Relaxed structures: SrRuO3

The amount of Al in SrRuO3 was varied, by putting it in place of one Ru atom in cells of 40 and 20 atoms. In each cell the atoms and the lattice relaxed.

Al substituting for Ru in SrRuO3 (I4/mcm), 12.5% Al, spin-polarized, relaxed in r2SCAN (our DFT code):
{"group": "I4/m", "cell": {"a": 7.779, "c": 15.808}, "sites": [["Al", "2a", 0, 0, 0], ["O", "4e", 0, 0, 0.1235], ["O", "4e", 0, 0, 0.3757], ["O", "8g", 0, 0.5, 0.1242], ["O", "8h", 0.0252, 0.2447, 0], ["O", "8h", 0.034, 0.2511, 0.5], ["O", "16i", 0.0464, 0.7505, 0.2499], ["Ru", "2b", 0, 0, 0.5], ["Ru", "4c", 0, 0.5, 0], ["Ru", "4d", 0, 0.5, 0.25], ["Ru", "4e", 0, 0, 0.2487], ["Sr", "16i", 0.2455, 0.2468, 0.1218]]}

Al substituting for Ru in SrRuO3 (I4/mcm), 12.5% Al, spin-polarized, relaxed in PBEsol (VASP):
{"group": "I4/m", "cell": {"a": 7.74, "c": 15.707}, "sites": [["Al", "2a", 0, 0, 0], ["O", "4e", 0, 0, 0.1242], ["O", "4e", 0, 0, 0.3756], ["O", "8g", 0, 0.5, 0.1247], ["O", "8h", 0.0266, 0.244, 0], ["O", "8h", 0.0359, 0.2512, 0.5], ["O", "16i", 0.0478, 0.7505, 0.25], ["Ru", "2b", 0, 0, 0.5], ["Ru", "4c", 0, 0.5, 0], ["Ru", "4d", 0, 0.5, 0.25], ["Ru", "4e", 0, 0, 0.2498], ["Sr", "16i", 0.2448, 0.2462, 0.1218]]}

Al substituting for Ru in SrRuO3 (I4/mcm), 25% Al, spin-polarized, relaxed in r2SCAN (our DFT code):
{"group": "P4/m", "cell": {"a": 5.463, "c": 7.874}, "sites": [["Al", "1a", 0, 0, 0], ["O", "2g", 0, 0, 0.2471], ["O", "2h", 0.5, 0.5, 0.2486], ["O", "4j", 0.2388, 0.7476, 0], ["O", "4k", 0.1983, 0.3001, 0.5], ["Ru", "1b", 0, 0, 0.5], ["Ru", "1c", 0.5, 0.5, 0], ["Ru", "1d", 0.5, 0.5, 0.5], ["Sr", "4i", 0, 0.5, 0.2375]]}

Al substituting for Ru in SrRuO3 (I4/mcm), 25% Al, spin-polarized, relaxed in PBEsol (VASP) (doubtful):
{"group": "P4/m", "cell": {"a": 5.455, "c": 7.777}, "sites": [["Al", "1a", 0, 0, 0], ["O", "2g", 0, 0, 0.2464], ["O", "2h", 0.5, 0.5, 0.2486], ["O", "4j", 0.2376, 0.7468, 0], ["O", "4k", 0.1989, 0.2987, 0.5], ["Ru", "1b", 0, 0, 0.5], ["Ru", "1c", 0.5, 0.5, 0], ["Ru", "1d", 0.5, 0.5, 0.5], ["Sr", "4i", 0, 0.5, 0.2377]]}
